Trigonal LaFeSe3 from first principles

LaFeSe3 was derived from BiFeO3 (R3m) by replacing Bi by La, then replacing O by Se.

VASP relaxed the cell in PBE, with PBE PAW potentials (Fe, Se, La), a 520 eV cutoff, Gaussian smearing of 0.1 eV. That geometry also served for r2SCAN (VASP).

Computing times, on virtual CPUs of a shared server
Method | k-points | One run
PBE (VASP) | 6×6×6 | 2.7 min on 8 CPUs
r2SCAN (VASP) | 6×6×6 | 6.1 min on 8 CPUs
One run is the wall time to compute the 10-atom cell from scratch, at fixed geometry with those k-points, plus any analysis of its bands, orbitals and charges, which differs between methods.

A machine-learned potential finds that this structure, once disturbed, distorts and gains at least 110 meV per atom. The density of states is a broadened average over interpolated bands, and can be 20% or more from the value at the Fermi level itself. Bulk LaFeSe3 was computed with one antiparallel order, which can lower its symmetry. At its relaxed geometry under PBE, the parallel order ends about 85 meV per magnetic atom higher, and no other order was tried.

The crystal is trigonal (R3m). Its 10-atom cell in POSCAR format:
LaFeSe3
1.0
3.386 -5.8648 0
3.386 5.8648 0
3.386 -1.9549 6.0422
Se Fe La
6 2 2
Direct
0.0575 0.789 0.1535
0.5781 0.789 0.1535
0.0575 0.2684 0.1535
0.0575 0.289 0.6535
0.5781 0.289 0.6535
0.0575 0.7684 0.6535
0.0941 0.547 0.3589
0.0941 0.047 0.8589
0.4858 0.7429 0.7714
0.4858 0.2429 0.2714

Method | Band gap (eV) | Formation energy (eV/atom) | Volume per atom (Å³) | Density of states within 0.4 eV of E_F (states/eV per atom)
PBE | 0.00 | −0.888 | 24.00 | 0.66
r2SCAN | 0.15 | n/a | n/a | n/a

It has no band gap in PBE, and the states at the Fermi level are mainly Fe d and Se p.